Relaxed structures: MgPb4SSe4

Biaxial strain was applied to MgPb4SSe4 in the (110) plane. Positive strain is tensile. The atoms and the rest of the lattice relaxed, so that the only stress is the imposed one.

MgPb4SSe4 (I4mm), +0.8% biaxial strain in the (110) plane, relaxed in PBE (VASP):
{"group": "Fmm2", "cell": {"a": 6.088, "b": 6.147, "c": 30.426}, "sites": [["Mg", "4a", 0, 0, 0.7998], ["Pb", "4a", 0, 0, 0.0035], ["Pb", "4a", 0, 0, 0.2033], ["Pb", "4a", 0, 0, 0.3949], ["Pb", "4a", 0, 0, 0.6007], ["S", "4a", 0, 0, 0.0979], ["Se", "4a", 0, 0, 0.2989], ["Se", "4a", 0, 0, 0.5025], ["Se", "4a", 0, 0, 0.7101], ["Se", "4a", 0, 0, 0.8884]]}

MgPb4SSe4 (I4mm), +1.6% biaxial strain in the (110) plane, relaxed in PBE (VASP):
{"group": "Fmm2", "cell": {"a": 6.08, "b": 6.196, "c": 30.668}, "sites": [["Mg", "4a", 0, 0, 0.7996], ["Pb", "4a", 0, 0, 0.0045], ["Pb", "4a", 0, 0, 0.204], ["Pb", "4a", 0, 0, 0.3942], ["Pb", "4a", 0, 0, 0.6004], ["S", "4a", 0, 0, 0.0977], ["Se", "4a", 0, 0, 0.2988], ["Se", "4a", 0, 0, 0.5029], ["Se", "4a", 0, 0, 0.7105], ["Se", "4a", 0, 0, 0.8875]]}

MgPb4SSe4 (I4mm), +2.4% biaxial strain in the (110) plane, relaxed in PBE (VASP):
{"group": "Fmm2", "cell": {"a": 6.072, "b": 6.244, "c": 30.909}, "sites": [["Mg", "4a", 0, 0, 0.7993], ["Pb", "4a", 0, 0, 0.0055], ["Pb", "4a", 0, 0, 0.2047], ["Pb", "4a", 0, 0, 0.3932], ["Pb", "4a", 0, 0, 0.5999], ["S", "4a", 0, 0, 0.0976], ["Se", "4a", 0, 0, 0.2988], ["Se", "4a", 0, 0, 0.5036], ["Se", "4a", 0, 0, 0.711], ["Se", "4a", 0, 0, 0.8864]]}

MgPb4SSe4 (I4mm), +2.4% biaxial strain in the (110) plane, other dimensions held, relaxed in PBE (VASP):
{"group": "Fmm2", "cell": {"a": 6.098, "b": 6.244, "c": 30.909}, "sites": [["Mg", "4a", 0, 0, 0.7993], ["Pb", "4a", 0, 0, 0.0056], ["Pb", "4a", 0, 0, 0.2048], ["Pb", "4a", 0, 0, 0.3931], ["Pb", "4a", 0, 0, 0.5999], ["S", "4a", 0, 0, 0.0975], ["Se", "4a", 0, 0, 0.2987], ["Se", "4a", 0, 0, 0.5036], ["Se", "4a", 0, 0, 0.711], ["Se", "4a", 0, 0, 0.8863]]}
